Relaxed structures: CoCu4In3

In CoCu4In3, every Co atom was replaced by Ni or Ag. Each began in the structure of CoCu4In3, and the atoms and the lattice relaxed within its symmetry.

CoCu4In3 (P3m1), spin-polarized, unstable to distortion according to a learned potential, relaxed in r2SCAN (GPAW):
{"group": "P3m1", "cell": {"a": 2.944, "c": 17.383}, "sites": [["Co", "1a", 0, 0, 0.3863], ["Cu", "1a", 0, 0, 0.8485], ["Cu", "1b", "1/3", "2/3", 0.2803], ["Cu", "1b", "1/3", "2/3", 0.4933], ["Cu", "1b", "1/3", "2/3", 0.7446], ["In", "1b", "1/3", "2/3", 0.9762], ["In", "1c", "2/3", "1/3", 0.1512], ["In", "1c", "2/3", "1/3", 0.6195]]}
